Relaxed structures: Zr4Ti4SiGe3

In Zr4Ti4SiGe3, every Ti atom was replaced by V, Nb or Hf. Each began in the structure of Zr4Ti4SiGe3, and the atoms and the lattice relaxed within its symmetry.

Zr4Ti4SiGe3 (I4mm), relaxed in LDA (VASP):
{"group": "I4mm", "cell": {"a": 5.306, "c": 14.642}, "sites": [["Ge", "2a", 0, 0, 0.3799], ["Ge", "4b", 0, 0.5, 0.1202], ["Si", "2a", 0, 0, 0.8794], ["Ti", "8c", 0.2487, 0.2487, 0.7509], ["Zr", "2a", 0, 0, 0.0694], ["Zr", "2a", 0, 0, 0.5712], ["Zr", "4b", 0, 0.5, 0.4281]]}

Zr4Ti4SiGe3 (I4mm), relaxed in r2SCAN+SOC (our DFT code):
{"group": "I4mm", "cell": {"a": 5.407, "c": 14.781}, "sites": [["Ge", "2a", 0, 0, 0.3797], ["Ge", "4b", 0, 0.5, 0.1204], ["Si", "2a", 0, 0, 0.879], ["Ti", "8c", 0.2487, 0.2487, 0.7509], ["Zr", "2a", 0, 0, 0.07], ["Zr", "2a", 0, 0, 0.5721], ["Zr", "4b", 0, 0.5, 0.4273]]}

Zr4Ti4SiGe3 (I4mm), relaxed in HSE06 (our DFT code):
{"group": "I4mm", "cell": {"a": 5.404, "c": 14.689}, "sites": [["Ge", "2a", 0, 0, 0.3796], ["Ge", "4b", 0, 0.5, 0.1206], ["Si", "2a", 0, 0, 0.8787], ["Ti", "8c", 0.2488, 0.2488, 0.751], ["Zr", "2a", 0, 0, 0.0705], ["Zr", "2a", 0, 0, 0.5727], ["Zr", "4b", 0, 0.5, 0.4267]]}

Zr4V4SiGe3 (I4mm), relaxed in PBEsol (our DFT code):
{"group": "I4mm", "cell": {"a": 5.198, "c": 14.494}, "sites": [["Ge", "2a", 0, 0, 0.3734], ["Ge", "4b", 0, 0.5, 0.1264], ["Si", "2a", 0, 0, 0.8732], ["V", "8c", 0.2476, 0.2476, 0.7509], ["Zr", "2a", 0, 0, 0.0685], ["Zr", "2a", 0, 0, 0.5699], ["Zr", "4b", 0, 0.5, 0.4292]]}

Zr4V4SiGe3 (I4mm), relaxed in r2SCAN+SOC (our DFT code):
{"group": "I4mm", "cell": {"a": 5.241, "c": 14.605}, "sites": [["Ge", "2a", 0, 0, 0.3728], ["Ge", "4b", 0, 0.5, 0.127], ["Si", "2a", 0, 0, 0.8726], ["V", "8c", 0.2474, 0.2474, 0.751], ["Zr", "2a", 0, 0, 0.0685], ["Zr", "2a", 0, 0, 0.5701], ["Zr", "4b", 0, 0.5, 0.4291]]}

Zr4V4SiGe3 (I4mm), relaxed in HSE06 (our DFT code):
{"group": "I4mm", "cell": {"a": 5.215, "c": 14.579}, "sites": [["Ge", "2a", 0, 0, 0.372], ["Ge", "4b", 0, 0.5, 0.1276], ["Si", "2a", 0, 0, 0.8721], ["V", "8c", 0.2464, 0.2464, 0.7509], ["Zr", "2a", 0, 0, 0.0682], ["Zr", "2a", 0, 0, 0.5695], ["Zr", "4b", 0, 0.5, 0.4296]]}

Zr4Nb4SiGe3 (I4mm), relaxed in PBEsol (our DFT code):
{"group": "I4mm", "cell": {"a": 5.39, "c": 14.956}, "sites": [["Ge", "2a", 0, 0, 0.3821], ["Ge", "4b", 0, 0.5, 0.1182], ["Nb", "8c", 0.2491, 0.2491, 0.7508], ["Si", "2a", 0, 0, 0.8806], ["Zr", "2a", 0, 0, 0.0672], ["Zr", "2a", 0, 0, 0.5688], ["Zr", "4b", 0, 0.5, 0.4307]]}

Zr4Nb4SiGe3 (I4mm), relaxed in r2SCAN+SOC (our DFT code):
{"group": "I4mm", "cell": {"a": 5.436, "c": 15.087}, "sites": [["Ge", "2a", 0, 0, 0.3816], ["Ge", "4b", 0, 0.5, 0.1187], ["Nb", "8c", 0.249, 0.249, 0.7509], ["Si", "2a", 0, 0, 0.8801], ["Zr", "2a", 0, 0, 0.067], ["Zr", "2a", 0, 0, 0.5687], ["Zr", "4b", 0, 0.5, 0.4308]]}

Zr4Nb4SiGe3 (I4mm), relaxed in HSE06 (our DFT code):
{"group": "I4mm", "cell": {"a": 5.417, "c": 15.041}, "sites": [["Ge", "2a", 0, 0, 0.3809], ["Ge", "4b", 0, 0.5, 0.1195], ["Nb", "8c", 0.249, 0.249, 0.7509], ["Si", "2a", 0, 0, 0.8794], ["Zr", "2a", 0, 0, 0.0667], ["Zr", "2a", 0, 0, 0.5684], ["Zr", "4b", 0, 0.5, 0.431]]}

Zr4Hf4SiGe3 (I4mm), relaxed in PBEsol (our DFT code):
{"group": "I4mm", "cell": {"a": 5.524, "c": 15.12}, "sites": [["Ge", "2a", 0, 0, 0.387], ["Ge", "4b", 0, 0.5, 0.1134], ["Hf", "8c", 0.2494, 0.2494, 0.7508], ["Si", "2a", 0, 0, 0.8855], ["Zr", "2a", 0, 0, 0.0686], ["Zr", "2a", 0, 0, 0.5706], ["Zr", "4b", 0, 0.5, 0.4291]]}

Zr4Hf4SiGe3 (I4mm), relaxed in LDA (VASP):
{"group": "I4mm", "cell": {"a": 5.473, "c": 15.071}, "sites": [["Ge", "2a", 0, 0, 0.3871], ["Ge", "4b", 0, 0.5, 0.1133], ["Hf", "8c", 0.2493, 0.2493, 0.7508], ["Si", "2a", 0, 0, 0.8858], ["Zr", "2a", 0, 0, 0.0683], ["Zr", "2a", 0, 0, 0.5703], ["Zr", "4b", 0, 0.5, 0.4294]]}

Zr4Hf4SiGe3 (I4mm), relaxed in r2SCAN+SOC (our DFT code):
{"group": "I4mm", "cell": {"a": 5.594, "c": 15.162}, "sites": [["Ge", "2a", 0, 0, 0.3863], ["Ge", "4b", 0, 0.5, 0.1141], ["Hf", "8c", 0.2493, 0.2493, 0.7509], ["Si", "2a", 0, 0, 0.8848], ["Zr", "2a", 0, 0, 0.0692], ["Zr", "2a", 0, 0, 0.5714], ["Zr", "4b", 0, 0.5, 0.4283]]}

Zr4Hf4SiGe3 (I4mm), relaxed in HSE06 (our DFT code):
{"group": "I4mm", "cell": {"a": 5.606, "c": 15.122}, "sites": [["Ge", "2a", 0, 0, 0.3866], ["Ge", "4b", 0, 0.5, 0.1138], ["Hf", "8c", 0.2494, 0.2494, 0.7509], ["Si", "2a", 0, 0, 0.8851], ["Zr", "2a", 0, 0, 0.0693], ["Zr", "2a", 0, 0, 0.5716], ["Zr", "4b", 0, 0.5, 0.4281]]}

Zr4Hf4SiGe3 (I4mm), held on the lattice of Zr4Ti4SiGe3, relaxed in r2SCAN (our DFT code):
{"group": "I4mm", "cell": {"a": 5.408, "c": 14.776}, "sites": [["Ge", "2a", 0, 0, 0.387], ["Ge", "4b", 0, 0.5, 0.1133], ["Hf", "8c", 0.2494, 0.2494, 0.7508], ["Si", "2a", 0, 0, 0.8857], ["Zr", "2a", 0, 0, 0.0684], ["Zr", "2a", 0, 0, 0.5704], ["Zr", "4b", 0, 0.5, 0.4294]]}

Zr4Hf4SiGe3 (I4mm), held on the lattice of Zr4Ti4SiGe3, relaxed in PBEsol (our DFT code):
{"group": "I4mm", "cell": {"a": 5.348, "c": 14.7}, "sites": [["Ge", "2a", 0, 0, 0.3875], ["Ge", "4b", 0, 0.5, 0.1129], ["Hf", "8c", 0.2494, 0.2494, 0.7507], ["Si", "2a", 0, 0, 0.8863], ["Zr", "2a", 0, 0, 0.068], ["Zr", "2a", 0, 0, 0.5699], ["Zr", "4b", 0, 0.5, 0.4299]]}

Zr4Hf4SiGe3 (I4mm), held on the lattice of Zr4Ti4SiGe3, relaxed in r2SCAN+SOC (our DFT code):
{"group": "I4mm", "cell": {"a": 5.407, "c": 14.782}, "sites": [["Ge", "2a", 0, 0, 0.3869], ["Ge", "4b", 0, 0.5, 0.1135], ["Hf", "8c", 0.2494, 0.2494, 0.7508], ["Si", "2a", 0, 0, 0.8856], ["Zr", "2a", 0, 0, 0.0684], ["Zr", "2a", 0, 0, 0.5703], ["Zr", "4b", 0, 0.5, 0.4294]]}

Zr4Hf4SiGe3 (I4mm), held on the lattice of Zr4Ti4SiGe3, relaxed in HSE06 (our DFT code):
{"group": "I4mm", "cell": {"a": 5.404, "c": 14.689}, "sites": [["Ge", "2a", 0, 0, 0.3872], ["Ge", "4b", 0, 0.5, 0.1132], ["Hf", "8c", 0.2494, 0.2494, 0.7508], ["Si", "2a", 0, 0, 0.886], ["Zr", "2a", 0, 0, 0.0685], ["Zr", "2a", 0, 0, 0.5704], ["Zr", "4b", 0, 0.5, 0.4293]]}
